Computed properties of La3Cu2Cd4 (C2/m)

La3Cu2Cd4 was derived from La3Cu2Zn4 (C2/m) by replacing Zn by Cd.

How was it computed?
r2SCAN: meta-GGA DFT (our DFT code), gave the structure
HSE06: hybrid DFT (our DFT code), relaxed for itself
PBEsol: plane-wave DFT (our DFT code), relaxed for itself

Computing times, on virtual CPUs of a shared AMD EPYC server
Method | k-points | One run
r2SCAN (our DFT code) | 8×8×4 | 2.4 min on 1 CPU
r2SCAN (VASP) | 8×8×4 | not given
PBEsol (our DFT code) | 8×8×4 | 89 s on 1 CPU
r2SCAN+SOC (our DFT code) | 8×8×4 | 1.8 min on 4 CPUs
HSE06 (our DFT code) | 8×8×4 | 70 s on 12 CPUs
HSE12 (our DFT code) | 8×8×4 | 75 s on 12 CPUs
One run is the wall time to compute the 9-atom cell from scratch, at fixed geometry with those k-points, plus any analysis of its bands, orbitals and charges, which differs between methods.

HSE06 tends to make a metal's bands too wide and its moments too large, so a GGA is often nearer to measurement. The density of states is a broadened average over interpolated bands, and can be 20% or more from the value at the Fermi level itself.

Where are the atoms?
The crystal is monoclinic (C2/m). Its primitive cell in extended XYZ format, in Å:
9
Lattice="5.6402 -2.4099 -0.1261 5.6402 2.4099 -0.1261 -3.7845 0 8.3048" pbc="T T T"
Cu 1.798 0 6
Cu 5.698 0 2.052
Cd -0.998 0 3.014
Cd 8.494 0 5.039
Cd -0.401 0 7.684
Cd 7.897 0 0.368
La 0 0 0
La 2.321 0 2.85
La 5.175 0 5.202

What does the calculation predict?
Property | Method and value
Formation energy (eV/atom) | r2SCAN gives −0.283, HSE06 gives −0.298, PBEsol gives −0.249
Volume per atom (Å³) | r2SCAN gives 24.83, HSE06 gives 25.31, PBEsol gives 23.51
Bulk modulus (GPa) | PBEsol gives 58
Density of states at E_F (states/eV per atom) | r2SCAN gives 0.74, HSE06 gives 0.66, PBEsol gives 0.74
Shear modulus (GPa) | PBEsol gives 23
Debye temperature from elasticity (K) | PBEsol gives 200

It has no band gap in r2SCAN. It has none in HSE06 or HSE12 either.

What is known of its stability?
At 0 K, PBEsol finds no imaginary vibration at the zone centre, though the machine-learned potential PET-MAD-S 1.6 finds a vibration that is very soft or unstable.